Relaxed structures: HfZr3CN3

The amount of O in HfZr3CN3 was varied, by putting it in place of one N atom (next to 1 C, 3 Hf, 1 N and 3 Zr) in cells of 32 and 16 atoms. In each cell the atoms and the lattice relaxed.

O substituting for N (next to 1 C, 3 Hf, 1 N and 3 Zr) in HfZr3CN3 (P3m1), 8.33% O, relaxed in r2SCAN (VASP):
{"group": "P3m1", "cell": {"a": 6.391, "c": 11.04}, "sites": [["C", "1a", 0, 0, 0.0029], ["C", "3d", 0.5002, 0.0004, 0.0002], ["Hf", "1c", "2/3", "1/3", 0.3756], ["Hf", "3d", 0.1695, 0.339, 0.3804], ["N", "1a", 0, 0, 0.4939], ["N", "1a", 0, 0, 0.7444], ["N", "3d", 0.0004, 0.5002, 0.4977], ["N", "3d", 0.5001, 0.0002, 0.7445], ["N", "3d", 0.5001, 0.0003, 0.2578], ["O", "1a", 0, 0, 0.2584], ["Zr", "1b", "1/3", "2/3", 0.1231], ["Zr", "1b", "1/3", "2/3", 0.6243], ["Zr", "1c", "2/3", "1/3", 0.8763], ["Zr", "3d", 0.1667, 0.3334, 0.8776], ["Zr", "3d", 0.333, 0.1665, 0.6223], ["Zr", "3d", 0.3375, 0.1688, 0.1199]]}

O substituting for N (next to 1 C, 3 Hf, 1 N and 3 Zr) in HfZr3CN3 (P3m1), 8.33% O, relaxed in PBEsol (Quantum ESPRESSO):
{"group": "P3m1", "cell": {"a": 6.348, "c": 10.941}, "sites": [["C", "1a", 0, 0, 0.0027], ["C", "3d", 0.5002, 0.0005, 0.0001], ["Hf", "1c", "2/3", "1/3", 0.3751], ["Hf", "3d", 0.1692, 0.3384, 0.3795], ["N", "1a", 0, 0, 0.495], ["N", "1a", 0, 0, 0.7449], ["N", "3d", 0.0008, 0.5004, 0.4984], ["N", "3d", 0.5001, 0.0002, 0.2567], ["N", "3d", 0.5001, 0.0002, 0.7449], ["O", "1a", 0, 0, 0.2577], ["Zr", "1b", "1/3", "2/3", 0.1237], ["Zr", "1b", "1/3", "2/3", 0.6249], ["Zr", "1c", "2/3", "1/3", 0.8756], ["Zr", "3d", 0.1667, 0.3333, 0.8766], ["Zr", "3d", 0.3332, 0.1666, 0.6233], ["Zr", "3d", 0.3373, 0.1687, 0.1206]]}

O substituting for N (next to 1 C, 3 Hf, 1 N and 3 Zr) in HfZr3CN3 (P3m1), 16.7% O, relaxed in r2SCAN (VASP):
16
Lattice="1.5977 -2.7673 0 -3.1954 0 0 0 0 -22.1079" pbc="T T T"
Zr -1.598 -0.922 -20.709
N 0 0 -19.282
Zr 0 -1.845 -17.912
N 0 0 -16.545
Hf -1.598 -0.922 -15.216
N 0 0 -13.9
Zr 0 -1.845 -12.417
C 0 0 -11.065
Zr -1.598 -0.922 -9.723
N 0 0 -8.229
Zr 0 -1.845 -6.93
N 0 0 -5.488
Hf -1.598 -0.922 -4.26
O 0 0 -2.863
Zr 0 -1.845 -1.26
C 0 0 -0.008

O substituting for N (next to 1 C, 3 Hf, 1 N and 3 Zr) in HfZr3CN3 (P3m1), 16.7% O, relaxed in PBEsol (Quantum ESPRESSO):
16
Lattice="1.5871 -2.749 0 -3.1742 0 0 0 0 -21.904" pbc="T T T"
Zr -1.587 -0.916 -20.512
N 0 0 -19.111
Zr 0 -1.833 -17.761
N 0 0 -16.403
Hf -1.587 -0.916 -15.068
N 0 0 -13.761
Zr 0 -1.833 -12.31
C 0 0 -10.96
Zr -1.587 -0.916 -9.621
N 0 0 -8.159
Zr 0 -1.833 -6.871
N 0 0 -5.442
Hf -1.587 -0.916 -4.205
O 0 0 -2.825
Zr 0 -1.833 -1.262
C 0 0 -0.01
